Relaxed structures: Li2MgZrSe4

In Li2MgZrSe4, every Zr atom was replaced by Ti, Sn or Hf. Each began in the structure of Li2MgZrSe4, and the atoms and the lattice relaxed within its symmetry.

Li2MgZrSe4 (P2/m), relaxed in r2SCAN (our DFT code):
{"group": "P2/m", "cell": {"a": 6.684, "b": 3.869, "c": 6.759, "beta": 108.9}, "sites": [["Li", "1a", 0, 0, 0], ["Li", "1e", 0.5, 0.5, 0], ["Mg", "1f", 0, 0.5, 0.5], ["Se", "2m", 0.2491, 0, 0.7386], ["Se", "2n", 0.2577, 0.5, 0.2555], ["Zr", "1g", 0.5, 0, 0.5]]}

Li2MgTiSe4 (P2/m), relaxed in PBEsol (our DFT code):
{"group": "P2/m", "cell": {"a": 6.518, "b": 3.7, "c": 6.608, "beta": 108.51}, "sites": [["Li", "1a", 0, 0, 0], ["Li", "1e", 0.5, 0.5, 0], ["Mg", "1f", 0, 0.5, 0.5], ["Se", "2m", 0.2598, 0, 0.7395], ["Se", "2n", 0.2671, 0.5, 0.263], ["Ti", "1g", 0.5, 0, 0.5]]}

Li2MgTiSe4 (P2/m), relaxed in HSE06 (VASP):
{"group": "P2/m", "cell": {"a": 6.539, "b": 3.738, "c": 6.654, "beta": 108.47}, "sites": [["Li", "1a", 0, 0, 0], ["Li", "1e", 0.5, 0.5, 0], ["Mg", "1f", 0, 0.5, 0.5], ["Se", "2m", 0.2594, 0, 0.7352], ["Se", "2n", 0.2683, 0.5, 0.2654], ["Ti", "1g", 0.5, 0, 0.5]]}

Li2MgSnSe4 (P2/m), relaxed in PBEsol (our DFT code):
{"group": "P2/m", "cell": {"a": 6.659, "b": 3.85, "c": 6.742, "beta": 108.92}, "sites": [["Li", "1a", 0, 0, 0], ["Li", "1e", 0.5, 0.5, 0], ["Mg", "1f", 0, 0.5, 0.5], ["Se", "2m", 0.2547, 0, 0.7395], ["Se", "2n", 0.2476, 0.5, 0.2489], ["Sn", "1g", 0.5, 0, 0.5]]}

Li2MgSnSe4 (P2/m), relaxed in HSE06 (VASP):
{"group": "P2/m", "cell": {"a": 6.679, "b": 3.872, "c": 6.806, "beta": 109.1}, "sites": [["Li", "1a", 0, 0, 0], ["Li", "1e", 0.5, 0.5, 0], ["Mg", "1f", 0, 0.5, 0.5], ["Se", "2m", 0.2571, 0, 0.7337], ["Se", "2n", 0.2491, 0.5, 0.253], ["Sn", "1g", 0.5, 0, 0.5]]}

Li2MgHfSe4 (P2/m), relaxed in PBEsol (our DFT code):
{"group": "P2/m", "cell": {"a": 6.61, "b": 3.809, "c": 6.673, "beta": 108.95}, "sites": [["Hf", "1g", 0.5, 0, 0.5], ["Li", "1a", 0, 0, 0], ["Li", "1e", 0.5, 0.5, 0], ["Mg", "1f", 0, 0.5, 0.5], ["Se", "2m", 0.2519, 0, 0.7414], ["Se", "2n", 0.2587, 0.5, 0.2542]]}

Li2MgHfSe4 (P2/m), relaxed in HSE06 (VASP):
{"group": "P2/m", "cell": {"a": 6.64, "b": 3.831, "c": 6.727, "beta": 108.77}, "sites": [["Hf", "1g", 0.5, 0, 0.5], ["Li", "1a", 0, 0, 0], ["Li", "1e", 0.5, 0.5, 0], ["Mg", "1f", 0, 0.5, 0.5], ["Se", "2m", 0.2511, 0, 0.7379], ["Se", "2n", 0.2603, 0.5, 0.2571]]}

Li2MgTiSe4 (P2/m), held on the lattice of Li2MgZrSe4, relaxed in r2SCAN (our DFT code):
{"group": "P2/m", "cell": {"a": 6.684, "b": 3.869, "c": 6.759, "beta": 108.91}, "sites": [["Li", "1a", 0, 0, 0], ["Li", "1e", 0.5, 0.5, 0], ["Mg", "1f", 0, 0.5, 0.5], ["Se", "2m", 0.2588, 0, 0.7297], ["Se", "2n", 0.2706, 0.5, 0.2692], ["Ti", "1g", 0.5, 0, 0.5]]}

Li2MgTiSe4 (P2/m), held on the lattice of Li2MgZrSe4, relaxed in PBEsol (our DFT code):
{"group": "P2/m", "cell": {"a": 6.62, "b": 3.826, "c": 6.676, "beta": 109.05}, "sites": [["Li", "1a", 0, 0, 0], ["Li", "1e", 0.5, 0.5, 0], ["Mg", "1f", 0, 0.5, 0.5], ["Se", "2m", 0.2603, 0, 0.7335], ["Se", "2n", 0.2704, 0.5, 0.267], ["Ti", "1g", 0.5, 0, 0.5]]}

Li2MgTiSe4 (P2/m), held on the lattice of Li2MgZrSe4, relaxed in HSE06 (VASP):
{"group": "P2/m", "cell": {"a": 6.655, "b": 3.852, "c": 6.735, "beta": 108.84}, "sites": [["Li", "1a", 0, 0, 0], ["Li", "1e", 0.5, 0.5, 0], ["Mg", "1f", 0, 0.5, 0.5], ["Se", "2m", 0.26, 0, 0.7293], ["Se", "2n", 0.2715, 0.5, 0.2694], ["Ti", "1g", 0.5, 0, 0.5]]}
